Relaxed structures: MgCd3SeTe3

One point defect at a time was put into MgCd3SeTe3: Se-on-Te antisite (site 1 of 3); Te vacancy (site 3 of 3). The perfect cell has 32 atoms. Its lattice was held, and the atoms relaxed.

A neutral Se-on-Te antisite (site 1 of 3) in MgCd3SeTe3 (R3m), 32-atom cell, relaxed in r2SCAN (VASP):
{"group": "R3m", "cell": {"a": 9.067, "c": 44.492}, "sites": [["Cd", "3a", 0, 0, 0.0051], ["Cd", "3a", 0, 0, 0.2501], ["Cd", "3a", 0, 0, 0.4981], ["Cd", "9b", 0.0131, 0.5066, 0.4967], ["Cd", "9b", 0.1667, 0.3334, 0.3386], ["Cd", "9b", 0.167, 0.3341, 0.5847], ["Mg", "3a", 0, 0, 0.7492], ["Mg", "9b", 0.1671, 0.3341, 0.0791], ["Se", "3a", 0, 0, 0.0651], ["Se", "3a", 0, 0, 0.8081], ["Se", "9b", 0.1676, 0.3352, 0.3989], ["Te", "3a", 0, 0, 0.3146], ["Te", "3a", 0, 0, 0.5619], ["Te", "9b", 0, 0.5, 0.3152], ["Te", "9b", 0.0007, 0.5004, 0.8086], ["Te", "9b", 0.0024, 0.5012, 0.5608]]}

A neutral Se-on-Te antisite (site 1 of 3) in MgCd3SeTe3 (R3m), 32-atom cell, relaxed in PBEsol (VASP):
{"group": "R3m", "cell": {"a": 9.01, "c": 44.007}, "sites": [["Cd", "3a", 0, 0, 0.5048], ["Cd", "3a", 0, 0, 0.7501], ["Cd", "3a", 0, 0, 0.9981], ["Cd", "9b", 0.0128, 0.5064, 0.9969], ["Cd", "9b", 0.1667, 0.3334, 0.8384], ["Cd", "9b", 0.167, 0.3339, 0.0846], ["Mg", "3a", 0, 0, 0.2491], ["Mg", "9b", 0.1671, 0.3341, 0.5788], ["Se", "3a", 0, 0, 0.3087], ["Se", "3a", 0, 0, 0.565], ["Se", "9b", 0.1677, 0.3355, 0.8988], ["Te", "3a", 0, 0, 0.062], ["Te", "3a", 0, 0, 0.8146], ["Te", "9b", 0.0001, 0.5, 0.8152], ["Te", "9b", 0.0009, 0.5004, 0.3089], ["Te", "9b", 0.0023, 0.5011, 0.061]]}

A neutral Te vacancy (site 3 of 3) in MgCd3SeTe3 (R3m), 32-atom cell, relaxed in r2SCAN (VASP):
31
Lattice="9.067 0 0 -4.5335 -7.8522 0 -4.5335 2.6174 -14.8307" pbc="T T T"
Cd -8.665 -4.849 -14.674
Cd -6.935 -1.853 -14.674
Te -4.726 0.109 -14.038
Te -2.205 -3.821 -13.923
Te -0.062 -0.109 -13.923
Cd -7.092 -3.76 -12.076
Cd -4.525 -0.007 -11.198
Cd -2.436 -3.845 -11.034
Cd -0.157 0.103 -11.034
Te -4.859 -2.654 -10.322
Te -0.037 -2.598 -10.256
Te -2.399 1.605 -10.322
Te 2.222 1.333 -10.159
Cd 2.223 -6.488 -7.431
Cd 0.007 -2.623 -7.395
Cd 4.462 -2.611 -7.431
Cd -2.315 -6.518 -7.336
Te -2.285 -1.3 -6.358
Te -4.581 -5.209 -6.287
Te -0.034 -5.224 -6.278
Te 2.239 -1.288 -6.278
Mg 4.591 -5.27 -3.454
Mg 0.029 -5.247 -3.46
Mg -2.128 -1.391 -3.473
Mg 2.29 -1.331 -3.46
Se 4.633 -0.06 -2.868
Se 2.29 -3.942 -2.846
Se -2.229 -4.043 -2.629
Se 0.118 0.022 -2.629
Cd 5.153 -0.36 -0.32
Cd 2.076 -3.818 -0.185

A neutral Te vacancy (site 3 of 3) in MgCd3SeTe3 (R3m), 32-atom cell, relaxed in PBEsol (VASP):
31
Lattice="9.0103 0 0 -4.5051 -7.8031 0 -4.5051 2.601 -14.6691" pbc="T T T"
Cd -8.607 -4.814 -14.49
Cd -6.894 -1.847 -14.49
Te -4.706 0.114 -13.889
Te -2.18 -3.791 -13.763
Te -0.061 -0.122 -13.763
Cd 1.952 -3.73 -11.962
Cd -4.496 -0.007 -11.077
Cd -2.43 -3.818 -10.91
Cd -0.163 0.109 -10.91
Te -4.848 -2.641 -10.224
Te -0.04 -2.58 -10.156
Te -2.391 1.614 -10.224
Te 2.208 1.324 -10.063
Cd 2.204 -6.44 -7.36
Cd 4.424 -2.593 -7.36
Cd -2.304 -6.475 -7.265
Cd 0.001 -2.603 -7.322
Te -2.278 -1.288 -6.314
Te -4.556 -5.175 -6.236
Te -0.04 -5.188 -6.225
Te 2.218 -1.276 -6.225
Mg 0.034 -5.221 -3.411
Mg 4.57 -5.242 -3.407
Mg -2.096 -1.393 -3.426
Mg 2.284 -1.324 -3.411
Se 2.284 -3.922 -2.813
Se 4.618 -0.067 -2.841
Se -2.207 -4.024 -2.57
Se 0.127 0.019 -2.57
Cd 5.145 -0.371 -0.309
Cd 2.058 -3.791 -0.174
